Relaxed structures: CrV2S4

In CrV2S4, one S atom in 16 (5-fold site) was replaced by P or I. All runs used one cell of 28 atoms, in which the atoms and the lattice relaxed.

P substituting for S (5-fold site) in CrV2S4 (P-1), 1 in 16, spin-polarized, relaxed in PBEsol:
28
Lattice="2.4509 -3.1585 -5.2333 -6.0719 -4.7441 0.0562 -3.6179 4.7444 -5.1836" pbc="T T T"
V -4.881 -3.168 -8.707
V -4.871 0.008 -8.731
S -0.997 -1.588 -8.114
S -7.079 -3.155 -8.033
S -3.801 -1.573 -7.493
S -3.795 1.581 -7.493
V -5.986 -4.743 -6.827
V -5.983 -1.551 -6.814
S -1.882 -3.16 -5.332
S -7.937 -1.576 -5.268
S -1.858 0.003 -5.337
Cr -3.607 -7.877 -5.168
Cr -3.617 -4.774 -5.182
Cr -3.635 -1.508 -5.191
Cr -3.63 1.518 -5.19
S 0.699 -1.582 -5.085
S -5.343 -3.152 -5.029
P -5.419 0.008 -4.987
S -5.337 3.156 -5.032
V -1.255 -1.58 -3.542
V -1.257 1.577 -3.545
S -3.447 -4.742 -2.874
S -3.446 -1.57 -2.879
S -6.243 -1.588 -2.262
S -0.173 0.001 -2.31
V -2.362 -3.174 -1.648
V -2.364 0 -1.645
S -4.293 -3.17 -0.093

I substituting for S (5-fold site) in CrV2S4 (P-1), 1 in 16, spin-polarized, relaxed in PBEsol:
28
Lattice="2.481 -3.196 -5.2635 -6.187 -4.8043 0.0401 -3.6925 4.7939 -5.2233" pbc="T T T"
V -4.989 -0.002 -8.757
V -5.106 -3.217 -8.709
S -7.297 -3.248 -8.123
S -1 -1.564 -8.148
S -3.946 -4.805 -7.526
S -3.946 -1.634 -7.531
S -3.905 1.622 -7.549
V -6.137 -4.778 -6.868
V -6.155 -1.697 -6.946
S -1.994 -6.386 -5.357
S -1.828 -3.249 -5.377
S -1.98 0.001 -5.38
S -8.053 -1.57 -5.329
Cr -3.683 -4.697 -5.213
Cr -3.6 -1.878 -5.24
Cr -3.608 1.854 -5.239
Cr -3.693 4.695 -5.239
S -5.498 -3.228 -5.079
S 0.76 -1.597 -5.133
S -5.483 3.211 -5.103
I -5.404 -0.002 -4.948
V -1.281 -1.602 -3.582
V -1.294 1.592 -3.543
S -3.483 -4.787 -2.891
S -3.487 -1.592 -2.935
S -0.195 -0.012 -2.354
V -2.418 -3.12 -1.719
V -2.388 0.001 -1.699
